Relaxed structures: SnGeSSe3

In SnGeSSe3, every Ge atom was replaced by Si or Ti. Each began in the structure of SnGeSSe3, and the atoms and the lattice relaxed within its symmetry.

SnSiSSe3 (P3m1), relaxed in PBE+D3(BJ) (GPAW):
{"group": "P3m1", "cell": {"a": 3.607, "c": 11.949}, "sites": [["S", "1a", 0, 0, 0.1334], ["Se", "1a", 0, 0, 0.6148], ["Se", "1c", "2/3", "1/3", 0.3793], ["Se", "1c", "2/3", "1/3", 0.8684], ["Si", "1b", "1/3", "2/3", 0.4968], ["Sn", "1b", "1/3", "2/3", 0.0073]]}

SnTiSSe3 (P3m1), relaxed in PBE+D3(BJ) (GPAW):
{"group": "P3m1", "cell": {"a": 3.633, "c": 11.744}, "sites": [["S", "1a", 0, 0, 0.1349], ["Se", "1a", 0, 0, 0.6243], ["Se", "1c", "2/3", "1/3", 0.3699], ["Se", "1c", "2/3", "1/3", 0.8668], ["Sn", "1b", "1/3", "2/3", 0.0074], ["Ti", "1b", "1/3", "2/3", 0.4968]]}

SnTiSSe3 (P3m1), held on the lattice of SnGeSSe3, relaxed in r2SCAN+D3(BJ) (VASP):
{"group": "P3m1", "cell": {"a": 3.669, "c": 12.227}, "sites": [["S", "1a", 0, 0, 0.1273], ["Se", "1a", 0, 0, 0.6174], ["Se", "1c", "2/3", "1/3", 0.3769], ["Se", "1c", "2/3", "1/3", 0.8745], ["Sn", "1b", "1/3", "2/3", 0.0071], ["Ti", "1b", "1/3", "2/3", 0.4969]]}

SnTiSSe3 (P3m1), held on the lattice of SnGeSSe3, relaxed in PBE+D3(BJ) (GPAW):
{"group": "P3m1", "cell": {"a": 3.676, "c": 11.842}, "sites": [["S", "1a", 0, 0, 0.1328], ["Se", "1a", 0, 0, 0.6221], ["Se", "1c", "2/3", "1/3", 0.3721], ["Se", "1c", "2/3", "1/3", 0.8689], ["Sn", "1b", "1/3", "2/3", 0.0074], ["Ti", "1b", "1/3", "2/3", 0.4968]]}
